Relaxed structures: Ga8PAs6Sb

In Ga8PAs6Sb, one As atom in 12 (site 6 of 6) was replaced by Se, Sn or Bi. All runs used one cell of 32 atoms, in which the atoms and the lattice relaxed.

Ga8PAs6Sb (Pm), relaxed in r2SCAN+D3(BJ):
{"group": "Pm", "cell": {"a": 6.951, "b": 4.011, "c": 13.29, "beta": 100.01}, "sites": [["As", "1a", 0.0648, 0, 0.1863], ["As", "1a", 0.5612, 0, 0.6883], ["As", "1a", 0.8164, 0, 0.4421], ["As", "1b", 0.0644, 0.5, 0.6899], ["As", "1b", 0.3105, 0.5, 0.4402], ["As", "1b", 0.8131, 0.5, 0.9349], ["Ga", "1a", 0.0046, 0, 0.997], ["Ga", "1a", 0.2491, 0, 0.7526], ["Ga", "1a", 0.4993, 0, 0.5007], ["Ga", "1a", 0.7671, 0, 0.2559], ["Ga", "1b", 0.0017, 0.5, 0.5043], ["Ga", "1b", 0.239, 0.5, 0.2541], ["Ga", "1b", 0.4888, 0.5, 0.9869], ["Ga", "1b", 0.7506, 0.5, 0.7486], ["P", "1a", 0.3083, 0, 0.933], ["Sb", "1b", 0.5611, 0.5, 0.1851]]}

Se substituting for As (site 6 of 6) in Ga8PAs6Sb (Pm), 1 in 12, relaxed in r2SCAN:
32
Lattice="7.0153 4.0635 0.0173 7.0153 -4.0635 0.0173 -4.7094 0 -13.1768" pbc="T T T"
Ga 2.224 0.088 -13.156
Ga 2.224 3.975 -13.156
Ga -1.048 2.032 -13.017
Ga 5.871 2.032 -12.983
Se 3.455 -2.032 -12.302
P -0.013 -0.01 -12.268
P 7.002 0.01 -12.251
As 3.48 2.032 -12.278
Ga 0.001 0.007 -9.889
Ga 7.016 -0.007 -9.872
Ga 3.494 -2.032 -9.754
Ga 3.467 2.032 -9.822
As 1.137 -2.032 -9.089
As -2.343 -0.013 -9.076
As 4.672 0.013 -9.059
As 1.138 2.032 -9.072
Ga 1.152 -2.032 -6.631
Ga -2.348 0.003 -6.594
Ga 4.668 -0.003 -6.577
Ga 1.15 2.032 -6.623
As 5.845 -2.032 -5.789
As 2.303 0 -5.821
As 9.318 0 -5.804
As 5.841 2.032 -5.793
Ga 2.226 -0.009 -3.368
Ga 9.241 0.009 -3.351
Ga 5.915 -2.032 -3.341
Ga 5.921 2.032 -3.339
As -0.032 0.003 -2.472
As 6.983 -0.003 -2.455
Sb 3.499 -2.032 -2.431
Sb 3.488 2.032 -2.442

Se substituting for As (site 6 of 6) in Ga8PAs6Sb (Pm), 1 in 12, relaxed in PBEsol:
32
Lattice="7.0036 4.0565 0.0182 7.0036 -4.0565 0.0182 -4.7033 0 -13.1458" pbc="T T T"
Ga 2.22 0.084 -13.121
Ga 2.22 3.972 -13.121
Ga -1.141 -2.028 -12.973
Ga -1.052 2.028 -12.986
Se 3.448 -2.028 -12.274
P -0.017 -0.013 -12.24
P 6.987 0.013 -12.222
As 3.476 2.028 -12.248
Ga 0 0.007 -9.866
Ga 7.004 -0.007 -9.848
Ga 3.46 2.028 -9.795
Ga 3.487 -2.028 -9.731
As 1.133 -2.028 -9.069
As -2.339 -0.015 -9.054
As 1.133 2.028 -9.051
As 4.664 0.015 -9.036
Ga 1.15 -2.028 -6.613
Ga -2.345 0.003 -6.576
Ga 4.659 -0.003 -6.557
Ga 1.148 2.028 -6.605
As 5.835 -2.028 -5.777
As 2.299 -0.001 -5.808
As 9.302 0.001 -5.79
As 5.831 2.028 -5.778
Ga 2.22 -0.009 -3.36
Ga 5.906 -2.028 -3.335
Ga 9.224 0.009 -3.342
Ga 5.913 2.028 -3.327
As -0.034 0.005 -2.465
Sb 3.494 -2.028 -2.427
As 6.97 -0.005 -2.446
Sb 3.482 2.028 -2.437

Se substituting for As (site 6 of 6) in Ga8PAs6Sb (Pm), 1 in 12, relaxed in r2SCAN+D3(BJ):
32
Lattice="6.9783 4.0427 0.0172 6.9783 -4.0427 0.0172 -4.6846 0 -13.11" pbc="T T T"
Ga 2.211 0.089 -13.089
Ga 2.211 3.953 -13.089
Ga -1.039 2.021 -12.949
Ga 5.842 2.021 -12.906
Se 3.437 -2.021 -12.245
P -0.012 -0.01 -12.206
P 6.966 0.01 -12.189
As 3.461 2.021 -12.216
Ga 0.001 0.007 -9.84
Ga 6.979 -0.007 -9.823
Ga 3.448 2.021 -9.773
Ga 3.476 -2.021 -9.712
As 1.131 -2.021 -9.045
As -2.331 -0.013 -9.032
As 4.647 0.013 -9.015
As 1.131 2.021 -9.025
Ga 1.147 -2.021 -6.6
Ga -2.335 0.004 -6.563
Ga 1.145 2.021 -6.589
Ga 4.643 -0.004 -6.545
As 5.814 -2.021 -5.759
As 2.291 -0.001 -5.792
As 9.27 0.001 -5.774
As 5.81 2.021 -5.766
Ga 2.214 -0.01 -3.35
Ga 5.883 -2.021 -3.322
Ga 9.192 0.01 -3.333
Ga 5.89 2.021 -3.323
As -0.033 0.003 -2.458
Sb 3.481 -2.021 -2.41
As 6.945 -0.003 -2.441
Sb 3.47 2.021 -2.428

Sn substituting for As (site 6 of 6) in Ga8PAs6Sb (Pm), 1 in 12, relaxed in r2SCAN:
32
Lattice="7.0552 4.0137 0.0251 7.0552 -4.0137 0.0251 -4.7508 0 -13.3003" pbc="T T T"
Ga -1.089 2.007 -13.115
Ga 5.887 2.007 -13.086
Sn 3.508 -2.007 -12.382
P -0.006 0.002 -12.389
P 7.05 -0.002 -12.364
As 3.476 2.007 -12.403
Ga -0.015 -0.005 -9.991
Ga 7.041 0.005 -9.966
Ga 3.487 2.007 -9.925
Ga 3.485 -2.007 -9.834
As 1.144 2.007 -9.154
As 1.134 -2.007 -9.11
As -2.357 -0.01 -9.116
As 4.698 0.01 -9.091
Ga 1.143 2.007 -6.698
Ga 8.185 2.007 -6.654
Ga 4.688 0.01 -6.634
Ga 4.688 4.004 -6.634
As 2.318 0.001 -5.857
As 5.876 -2.007 -5.83
As 9.373 -0.001 -5.832
As 5.873 2.007 -5.835
Ga 5.942 -2.007 -3.375
Ga 2.216 0.007 -3.402
Ga 9.271 -0.007 -3.377
Ga 5.929 2.007 -3.426
As -0.05 -0.025 -2.511
As 7.005 0.025 -2.486
Sb 3.523 -2.007 -2.438
Sb 3.546 2.007 -2.435
Ga 6.961 0.037 -0.001
Ga 14.016 -0.037 0.024

Sn substituting for As (site 6 of 6) in Ga8PAs6Sb (Pm), 1 in 12, relaxed in PBEsol:
32
Lattice="7.0456 4.0029 0.0259 7.0456 -4.0029 0.0259 -4.746 0 -13.2693" pbc="T T T"
Ga -1.087 2.001 -13.077
Ga 5.878 2.001 -13.051
Sn 3.504 -2.001 -12.356
P -0.006 0.001 -12.362
As 3.47 2.001 -12.376
P 7.04 -0.001 -12.336
Ga -0.017 -0.006 -9.972
Ga 7.028 0.006 -9.946
Ga 3.48 2.001 -9.905
Ga 3.477 -2.001 -9.811
As 1.132 -2.001 -9.091
As -2.354 -0.01 -9.099
As 4.691 0.01 -9.073
As 1.141 2.001 -9.136
Ga 1.139 2.001 -6.684
Ga 4.679 0.01 -6.62
Ga 8.173 2.001 -6.636
Ga 4.679 3.993 -6.62
As 5.868 -2.001 -5.817
As 2.316 0.001 -5.843
As 9.361 -0.001 -5.817
As 5.864 2.001 -5.823
Ga 5.934 -2.001 -3.366
Ga 2.21 0.009 -3.391
Ga 9.255 -0.009 -3.365
Ga 5.92 2.001 -3.418
As -0.052 -0.025 -2.499
As 6.994 0.025 -2.473
Sb 3.52 -2.001 -2.429
Sb 3.546 2.001 -2.422
Ga 6.951 0.035 0.006
Ga 13.997 -0.035 0.032

Sn substituting for As (site 6 of 6) in Ga8PAs6Sb (Pm), 1 in 12, relaxed in r2SCAN+D3(BJ):
32
Lattice="7.0207 3.9923 0.0258 7.0207 -3.9923 0.0258 -4.7291 0 -13.2387" pbc="T T T"
Ga -1.084 1.996 -13.053
Ga 5.856 1.996 -13.022
Sn 3.489 -1.996 -12.322
P -0.007 0.001 -12.331
P 7.014 -0.001 -12.306
As 3.458 1.996 -12.345
Ga -0.016 -0.005 -9.945
Ga 7.004 0.005 -9.919
Ga 3.469 1.996 -9.879
Ga 3.466 -1.996 -9.785
As 1.126 -1.996 -9.068
As -2.346 -0.011 -9.073
As 1.137 1.996 -9.112
As 4.675 0.011 -9.048
Ga 1.136 1.996 -6.668
Ga 4.664 0.01 -6.603
Ga 8.144 1.996 -6.622
Ga 4.664 3.983 -6.603
As 5.847 -1.996 -5.803
As 2.307 0.001 -5.831
As 9.327 -0.001 -5.805
As 5.844 1.996 -5.807
Ga 5.913 -1.996 -3.36
Ga 2.204 0.007 -3.388
Ga 9.225 -0.007 -3.362
Ga 5.901 1.996 -3.41
As -0.05 -0.025 -2.497
As 6.971 0.025 -2.472
Sb 3.506 -1.996 -2.424
Sb 3.53 1.996 -2.421
Ga 6.927 0.038 0
Ga 13.948 -0.038 0.026

Bi substituting for As (site 6 of 6) in Ga8PAs6Sb (Pm), 1 in 12, relaxed in r2SCAN:
32
Lattice="7.0391 4.0601 0.0041 7.0391 -4.0601 0.0041 -4.7005 0 -13.2408" pbc="T T T"
Ga -0.995 2.03 -13.108
Ga 5.904 2.03 -13.082
Bi 3.508 -2.03 -12.372
P 0.02 -0.001 -12.353
As 3.498 2.03 -12.379
P 7.059 0.001 -12.349
Ga 0.016 0.005 -9.96
Ga 7.055 -0.005 -9.955
Ga 3.499 2.03 -9.907
Ga 3.51 -2.03 -9.729
As 1.142 -2.03 -9.092
As -2.326 -0.021 -9.079
As 4.713 0.021 -9.075
As 1.163 2.03 -9.123
Ga 1.165 2.03 -6.664
Ga 4.698 0.01 -6.609
Ga 8.193 2.03 -6.648
Ga 4.698 4.05 -6.609
As 5.879 -2.03 -5.823
As 2.325 0 -5.844
As 9.364 0 -5.84
As 5.879 2.03 -5.835
Ga 5.946 -2.03 -3.363
Ga 2.237 0.002 -3.379
Ga 9.276 -0.002 -3.375
Ga 5.941 2.03 -3.418
Sb 3.518 -2.03 -2.46
As -0.036 -0.023 -2.512
As 7.003 0.023 -2.508
Sb 3.541 2.03 -2.476
Ga 6.938 0.104 -0.023
Ga 6.938 3.956 -0.023

Bi substituting for As (site 6 of 6) in Ga8PAs6Sb (Pm), 1 in 12, relaxed in PBEsol:
32
Lattice="7.0369 4.0493 0.0062 7.0369 -4.0493 0.0062 -4.7028 0 -13.2278" pbc="T T T"
Ga -0.997 2.025 -13.089
Ga 5.899 2.025 -13.06
Bi 3.503 -2.025 -12.356
As 3.495 2.025 -12.364
P 0.016 -0.003 -12.339
P 7.053 0.003 -12.333
Ga 0.013 0.006 -9.951
Ga 7.05 -0.006 -9.945
Ga 3.495 2.025 -9.895
Ga 3.506 -2.025 -9.711
As 1.139 -2.025 -9.083
As -2.325 -0.022 -9.072
As 4.711 0.022 -9.065
As 1.161 2.025 -9.113
Ga 1.162 2.025 -6.657
Ga 4.694 0.009 -6.603
Ga 8.188 2.025 -6.639
Ga 4.694 4.041 -6.603
As 5.876 -2.025 -5.818
As 2.325 0 -5.837
As 9.362 0 -5.831
As 5.876 2.025 -5.83
Ga 5.944 -2.025 -3.363
Ga 2.229 0.002 -3.378
Ga 9.266 -0.002 -3.372
Ga 5.936 2.025 -3.418
Sb 3.522 -2.025 -2.451
As -0.038 -0.024 -2.505
As 6.999 0.024 -2.499
Sb 3.543 2.025 -2.467
Ga 6.93 0.108 -0.02
Ga 6.93 3.942 -0.02

Bi substituting for As (site 6 of 6) in Ga8PAs6Sb (Pm), 1 in 12, relaxed in r2SCAN+D3(BJ):
32
Lattice="7.0043 4.0398 0.0043 7.0043 -4.0398 0.0043 -4.6776 0 -13.1759" pbc="T T T"
Ga -0.989 2.02 -13.042
Ga 5.875 2.02 -13.016
Bi 3.491 -2.02 -12.311
P 0.019 -0.003 -12.292
P 7.024 0.003 -12.288
As 3.481 2.02 -12.318
Ga 0.016 0.005 -9.91
Ga 7.02 -0.005 -9.906
Ga 3.481 2.02 -9.858
Ga 3.493 -2.02 -9.679
As 1.156 2.02 -9.079
As 1.135 -2.02 -9.047
As -2.314 -0.021 -9.034
As 4.69 0.021 -9.03
Ga 4.675 0.01 -6.576
Ga 1.159 2.02 -6.632
Ga 8.153 2.02 -6.615
Ga 4.675 4.03 -6.576
As 5.85 -2.02 -5.795
As 2.314 0 -5.816
As 9.318 0 -5.812
As 5.849 2.02 -5.807
Ga 2.224 0.002 -3.364
Ga 9.229 -0.002 -3.359
Ga 5.911 2.02 -3.402
Ga 5.916 -2.02 -3.347
As -0.037 -0.023 -2.499
As 6.967 0.023 -2.495
Sb 3.523 2.02 -2.462
Sb 3.501 -2.02 -2.446
Ga 6.903 0.104 -0.024
Ga 6.903 3.935 -0.024
